Rb2ICl (Amm2)

Rb2ICl was modelled from RbI (P63/mmc) by replacing 50% of the I by Cl in an ordered pattern.

Structure relaxed by HSE06 in our DFT code. Relaxed separately: r2SCAN (our DFT code) and the machine-learned potential PET-OMAD-S.

Computing times, on virtual CPUs of a shared Intel Xeon server
Method | k-points | One run
HSE06 (our DFT code) | 2×2×2 | 4.1 min on 1 CPU
r2SCAN (our DFT code) | 4×4×3 | 4.8 min on 2 CPUs
r2SCAN+rVV10 (our DFT code) | 4×4×3 | 2.5 min on 1 CPU
LMBJ (VASP) | 4×4×3 | not given
HSEsol (our DFT code) | 2×2×2 | 3.9 min on 1 CPU
PET-OMAD-S | n/a | under 1 s on 1 CPU
One run is the wall time to compute the 12-atom cell from scratch, at fixed geometry with those k-points, plus any analysis of its bands, orbitals and charges, which differs between methods. Semilocal runs correct the energies, forces and stresses of HSE06 (our DFT code) and HSEsol (our DFT code) for a coarse k-mesh, and a single run's time leaves them out.

Spin-orbit coupling is left out of the properties listed below, though the crystal holds I. The formation energy's elemental references include the I2 molecule. The HSE06 k-mesh is coarse, which can put its gap about 0.05 eV off.

data_Rb2ICl
_symmetry_space_group_name_H-M 'Amm2'
_symmetry_Int_Tables_number 38
_cell_length_a 8.54
_cell_length_b 14.563
_cell_length_c 8.519
_cell_angle_alpha 90
_cell_angle_beta 90
_cell_angle_gamma 90
loop_
_atom_site_label
_atom_site_fract_x
_atom_site_fract_y
_atom_site_fract_z
Rb1 0.2577 0.3327 0.3141
Rb2 0.2571 0 0.371
Cl1 0.5 0.3339 0.0026
I1 0.5 0 0.0124
Cl2 0 0 0.6669
I2 0 0.1608 0.1586

At 0 K, HSE06 finds no imaginary vibration at the zone centre. Its HSE06 energy of mixing from RbI and RbCl in the P63/mmc structure is +23 meV/atom.

Property | Method and value
Band gap (eV) | HSE06 gives 4.87, r2SCAN gives 4.43
Formation energy (eV/atom) | HSE06 gives −1.846, r2SCAN gives −1.992, PET-OMAD-S gives −1.747
Volume per atom (Å³) | HSE06 gives 44.15, r2SCAN gives 43.13, PET-OMAD-S gives 41.41
Bulk modulus (GPa) | PET-OMAD-S gives 12
Harmonic-mean electron mass (m_e) | r2SCAN gives 0.391
Harmonic-mean hole mass (m_e) | r2SCAN gives 1.93

In HSE06 the gap is direct in this ordered cell. LMBJ in the program VASP disagrees on the band gap, giving 6.54 eV.